Relaxed structures: GeSi2

In GeSi2, one Si atom in 16 (site 2 of 8) was replaced by B, Co or Sn. All runs used one cell of 24 atoms, in which the atoms and the lattice relaxed.

GeSi2 (P1), relaxed in PBE (GPAW):
24
Lattice="0.0007 3.9201 6.4746 0.0001 3.9202 -6.4747 -10.168 -1.9611 -0.0005" pbc="T T T"
Si -7.858 1.96 -3.67
Si -4.578 3.919 -3.615
Ge -8.981 0 -2.816
Si -5.661 1.959 -2.825
Ge -8.981 3.92 -2.816
Ge -2.306 3.919 -2.813
Si -9.021 0 -0.372
Si -2.233 0 -0.385
Si -5.689 1.959 -0.433
Si -9.021 3.92 -0.372
Si -2.233 3.92 -0.385
Si -5.689 5.879 -0.433
Ge -4.535 -0.001 0.416
Si -7.909 1.959 0.413
Si -1.111 1.96 0.359
Ge -4.534 3.919 0.416
Si -7.908 5.88 0.413
Si -1.111 5.88 0.359
Si -7.858 1.96 2.805
Ge -1.123 1.96 2.79
Ge -1.123 5.88 2.79
Si -4.577 3.919 2.86
Si -5.66 1.959 3.649
Ge -2.306 3.919 3.662

B substituting for Si (site 2 of 8) in GeSi2 (P1), 1 in 16, relaxed in PBE (GPAW):
24
Lattice="-0.0018 3.8452 6.4238 0.0034 3.8459 -6.4242 -10.0412 -1.9249 0.0042" pbc="T T T"
Si -7.773 1.939 -3.635
Si -4.487 3.844 -3.59
Ge -8.927 -0.002 -2.819
Si -5.587 1.923 -2.785
Ge -2.232 3.823 -2.755
Ge -8.909 3.846 -2.7
Si -8.924 0.003 -0.387
Si -5.598 1.937 -0.413
Si -5.653 5.747 -0.41
Si -2.081 -0.19 -0.32
Si -9.166 3.842 -0.264
Si -2.067 4.035 -0.324
Si -1.12 1.924 0.317
B -1.105 5.768 0.341
Ge -4.424 -0.026 0.403
Si -7.84 1.956 0.408
Ge -4.391 3.865 0.409
Si -7.872 5.734 0.415
Ge -1.119 5.767 2.508
Ge -1.102 1.924 2.714
Si -7.774 1.905 2.783
Si -4.49 3.842 2.839
Si -5.594 1.919 3.641
Ge -2.237 3.867 3.672

Co substituting for Si (site 2 of 8) in GeSi2 (P1), 1 in 16, spin-polarized, relaxed in PBE (GPAW):
24
Lattice="-0.0096 3.9362 6.4209 -0.0046 3.937 -6.4214 -10.0596 -1.95 0.004" pbc="T T T"
Si -7.791 1.998 -3.622
Si -4.524 3.95 -3.573
Si -5.592 1.981 -2.793
Ge -2.243 3.909 -2.791
Ge -8.902 3.948 -2.711
Si -8.919 0.003 -0.382
Si -5.633 2 -0.419
Si -2.112 3.962 -0.351
Si -5.645 5.905 -0.409
Si -2.148 0.001 -0.343
Si -9.108 3.934 -0.271
Co -1.225 5.921 0.247
Ge -4.488 0.017 0.416
Si -7.868 1.985 0.422
Si -1.087 1.972 0.373
Ge -4.452 3.963 0.419
Si -7.881 5.894 0.422
Ge -1.099 5.903 2.534
Si -7.79 1.959 2.797
Ge -1.111 1.975 2.774
Si -4.53 3.945 2.852
Si -5.594 1.976 3.635
Ge -8.9 3.945 3.596
Ge -2.253 3.969 3.641

Sn substituting for Si (site 2 of 8) in GeSi2 (P1), 1 in 16, relaxed in PBE (GPAW):
24
Lattice="-0.0001 3.9548 6.526 0.001 3.9554 -6.5263 -10.2615 -1.9787 0.0009" pbc="T T T"
Si -7.921 1.961 -3.716
Si -4.63 3.951 -3.65
Ge -1.117 1.978 -3.563
Si -5.718 1.973 -2.851
Ge -9.034 3.955 -2.893
Ge -9.038 0.001 -2.794
Ge -2.353 3.952 -2.825
Si -8.933 3.96 -0.452
Si -2.334 0.107 -0.415
Si -5.767 1.956 -0.443
Si -2.351 3.847 -0.408
Si -5.714 5.95 -0.446
Si -9.103 -0.001 -0.344
Ge -4.597 0.02 0.422
Si -7.964 1.969 0.413
Si -1.137 1.977 0.371
Ge -4.634 3.932 0.415
Si -7.932 5.944 0.406
Sn -1.099 5.933 0.368
Si -7.919 1.994 2.816
Ge -1.142 1.975 2.832
Si -4.631 3.956 2.87
Si -5.708 1.979 3.674
Ge -2.353 3.956 3.694
